Computed properties of Zr2RuFeSe2 (R3m)

The starting structure is that of TiFeTe (F-43m), with half of the Fe replaced by Ru and Te replaced by Se and Ti replaced by Zr in one ordered arrangement.

How was it computed?
Structure relaxed by PBE in the program Quantum ESPRESSO. Relaxed separately: the machine-learned potential PET-OMat-S.

Computing times, on virtual CPUs of a shared server
Method | k-points | One run
PBE (Quantum ESPRESSO) | 7×7×7 | 2.8 min on 4 CPUs
PET-OMat-S | n/a | under 1 s on 1 CPU
One run is the wall time to compute the 6-atom cell from scratch, at fixed geometry with those k-points, plus any analysis of its bands, orbitals and charges, which differs between methods.

The properties listed below are for a state with no moment on Fe.

What does the calculation predict?
Formation energy (eV/atom): PBE gives −0.580, PET-OMat-S gives −0.567
Volume per atom (Å³): PBE gives 17.82, PET-OMat-S gives 17.82
Bulk modulus (GPa): PET-OMat-S gives 115
Highest TO phonon at Γ (cm⁻¹): PET-OMat-S gives 256

It has no band gap in PBE.

What is known of its stability?
At 0 K, PBE in the program VASP finds no imaginary vibration at the zone centre.

Where are the atoms?
The crystal is trigonal (R3m). Its primitive cell in fractional coordinates:
a, b, c = 4.22, 4.22, 7.35 Å; α, β, γ = 106.68°, 106.68°, 60°
Fe 0.8747 0.8747 0.624
Se 0.9949 0.9949 0.9848
Se 0.5035 0.5035 0.5104
Zr 0.2475 0.2475 0.7425
Zr 0.7537 0.7537 0.2611
Ru 0.3757 0.3757 0.1271